Crystal record: Cs3RbSe2 (I-42d)

This crystal was modelled from Cs3RbS2 (P-4m2) by replacing S by Se, then rearranging the Rb and Cs atoms into a pattern of space group I-42d.

How was it computed?
Our DFT code relaxed the cell in HSE06, with our DFT code's soft PAW datasets, plane waves to 420 eV, Gaussian smearing of 0.02 eV. That geometry also served for the hybrid HISS+SOC (our DFT code). A copy was also relaxed with r2SCAN (our DFT code).

Computing times, on virtual CPUs of a shared AMD EPYC server
Method | k-points | One run
HSE06 (our DFT code) | 3×3×3 | 60 s on 4 CPUs
r2SCAN (our DFT code) | 3×3×3 | 1.8 min on 1 CPU
TASK (VASP) | 3×3×3 | not given
HISS+SOC (our DFT code) | 2×2×2 | 1.9 min on 6 CPUs
One run is the wall time to compute the 12-atom cell from scratch, at fixed geometry with those k-points, plus any analysis of its bands, orbitals and charges, which differs between methods.

HISS is a doubly range-separated hybrid on PBE, with exact exchange only at middle range.

Where are the atoms?
data_Cs3RbSe2
_symmetry_space_group_name_H-M 'I-42d'
_symmetry_Int_Tables_number 122
_cell_length_a 8.363
_cell_length_b 8.363
_cell_length_c 16.725
_cell_angle_alpha 90
_cell_angle_beta 90
_cell_angle_gamma 90
loop_
_atom_site_label
_atom_site_fract_x
_atom_site_fract_y
_atom_site_fract_z
Se1 0.25 0.2594 0.375
Rb1 0 0 0
Cs1 0 0 0.5
Cs2 0 0 0.2514

What does the calculation predict?
Property | Method and value
Band gap (eV) | HSE06 gives 2.60, r2SCAN gives 2.15, HISS+SOC gives 2.84
Formation energy (eV/atom) | HSE06 gives −1.165, r2SCAN gives −1.279
Volume per atom (Å³) | HSE06 gives 48.74, r2SCAN gives 48.51
Harmonic-mean electron mass (m_e) | r2SCAN gives 0.344

In HSE06 the gap is direct in this ordered cell. TASK in the program VASP disagrees on the band gap, giving 4.25 eV.

What is known of its stability?
At 0 K, the machine-learned potential SevenNet-0+D3(BJ) finds no imaginary vibration in a supercell of 48 atoms.